Relaxed structures: WN2

In WN2, one N atom in 16 was replaced by P or S. All runs used one cell of 24 atoms, in which the atoms and the lattice relaxed.

WN2 (Fd-3m), relaxed in r2SCAN+D3(BJ):
{"group": "Fd-3m", "origin": 2, "cell": {"a": 8.493}, "sites": [["N", "16d", 0, 0, 0.5], ["W", "8b", 0.125, 0.125, 0.625]]}

P substituting for N in WN2 (Fd-3m), 1 in 16, relaxed in r2SCAN:
{"group": "R-3m", "cell": {"a": 12.022, "c": 15.323}, "sites": [["N", "9e", 0, 0.5, 0], ["N", "18g", 0, 0.2498, 0.5], ["N", "18h", 0.0843, 0.1687, 0.1799], ["P", "3a", 0, 0, 0], ["W", "6c", 0, 0, 0.1458], ["W", "18h", 0.0047, 0.5024, 0.1208]]}

P substituting for N in WN2 (Fd-3m), 1 in 16, relaxed in PBEsol:
{"group": "R-3m", "cell": {"a": 12.04, "c": 15.306}, "sites": [["N", "9e", 0, 0.5, 0], ["N", "18g", 0, 0.2496, 0.5], ["N", "18h", 0.0845, 0.1689, 0.1792], ["P", "3a", 0, 0, 0], ["W", "6c", 0, 0, 0.1457], ["W", "18h", 0.0048, 0.5024, 0.121]]}

P substituting for N in WN2 (Fd-3m), 1 in 16, relaxed in r2SCAN+D3(BJ):
{"group": "R-3m", "cell": {"a": 12.004, "c": 15.307}, "sites": [["N", "9e", 0, 0.5, 0], ["N", "18g", 0, 0.2498, 0.5], ["N", "18h", 0.0843, 0.1686, 0.18], ["P", "3a", 0, 0, 0], ["W", "6c", 0, 0, 0.1457], ["W", "18h", 0.0047, 0.5024, 0.1208]]}

S substituting for N in WN2 (Fd-3m), 1 in 16, relaxed in r2SCAN:
24
Lattice="-5.919 -0.0057 5.998 5.8325 0.0721 5.9126 0.0544 8.4039 0.0467" pbc="T T T"
W -0.135 1.114 0.18
N -0.022 0.214 1.807
N 1.326 5.987 2.34
W 0.178 7.225 3.014
N -1.463 6.478 3.245
N 2.796 4.222 4.299
N -3.001 4.134 4.35
S 1.169 7.796 5.03
N -1.509 1.762 5.489
W -2.909 2.97 5.773
N -4.491 2.037 5.893
W 2.813 3.455 5.982
W 0.058 1.098 6.142
N 4.28 2.364 6.13
N 1.285 2.436 6.233
N -2.625 3.915 7.328
N 2.864 4.746 7.296
N -0.228 0.404 7.798
W -2.987 5.107 8.696
N -1.635 6.345 8.849
W 2.839 5.51 8.966
N 1.338 6.569 9.145
W -0.235 7.51 9.169
N -0.427 8.353 10.799

S substituting for N in WN2 (Fd-3m), 1 in 16, relaxed in PBEsol:
24
Lattice="-5.9487 0.017 6.037 5.8665 0.0774 5.956 0.0421 8.4507 0.0663" pbc="T T T"
W -0.118 1.125 0.158
N -0.036 0.191 1.765
N 1.345 6.046 2.412
W 0.144 7.269 3.021
N -1.491 6.488 3.21
N -3.024 4.209 4.444
N 2.817 4.279 4.376
S 1.061 7.857 5.049
N -1.537 1.847 5.594
W -2.935 3.053 5.875
N -4.515 2.113 5.986
W 2.833 3.447 6.03
N 4.304 2.351 6.136
W 0.034 1.118 6.168
N 1.309 2.414 6.238
N -2.655 4.003 7.432
N 2.864 4.679 7.402
N -0.204 0.394 7.82
W -2.999 5.189 8.809
W 2.842 5.525 9.036
N -1.64 6.424 8.966
N 1.344 6.598 9.178
W -0.212 7.57 9.232
N -0.345 8.459 10.845

S substituting for N in WN2 (Fd-3m), 1 in 16, relaxed in r2SCAN+D3(BJ):
24
Lattice="-5.8193 -0.0675 5.8596 5.7287 0.034 5.7698 0.0709 8.2484 -0.024" pbc="T T T"
W -0.186 1.098 0.224
N 0.018 0.256 1.871
N 1.258 5.807 2.149
W 0.255 7.086 2.97
N -1.398 6.405 3.304
N -2.92 3.902 4.047
N 2.742 4.039 4.087
S 1.429 7.602 4.913
N -1.41 1.521 5.189
W -2.828 2.717 5.45
N -4.414 1.795 5.578
W 2.754 3.46 5.837
W 0.134 1.006 6.006
N 4.24 2.427 6.117
N 1.239 2.441 6.16
N -2.564 3.654 7.001
N 2.796 4.907 6.98
N -0.25 0.366 7.665
W -2.955 4.859 8.348
N -1.604 6.09 8.48
W 2.806 5.425 8.741
W -0.302 7.306 8.948
N 1.306 6.438 9.08
N -0.712 8.073 10.575
